Relaxed structures: LaAgSeTe

Hydrostatic pressure was applied to LaAgSeTe. The atoms and the lattice relaxed at each pressure.

LaAgSeTe (R3m), at 1 GPa, relaxed in PBE+D3(BJ) (GPAW) (doubtful):
{"group": "R3m", "cell": {"a": 4.759, "c": 16.739}, "sites": [["Ag", "3a", 0, 0, 0.5588], ["La", "3a", 0, 0, 0.0066], ["Se", "3a", 0, 0, 0.7285], ["Te", "3a", 0, 0, 0.2062]]}

LaAgSeTe (R3m), at 2 GPa, relaxed in PBE+D3(BJ) (GPAW) (doubtful):
{"group": "R3m", "cell": {"a": 4.743, "c": 16.505}, "sites": [["Ag", "3a", 0, 0, 0.443], ["La", "3a", 0, 0, 0.9936], ["Se", "3a", 0, 0, 0.2703], ["Te", "3a", 0, 0, 0.7931]]}

LaAgSeTe (R3m), at 4 GPa, relaxed in PBE+D3(BJ) (GPAW) (doubtful):
{"group": "R3m", "cell": {"a": 4.715, "c": 15.608}, "sites": [["Ag", "3a", 0, 0, 0.5258], ["La", "3a", 0, 0, 0.0113], ["Se", "3a", 0, 0, 0.7387], ["Te", "3a", 0, 0, 0.2241]]}
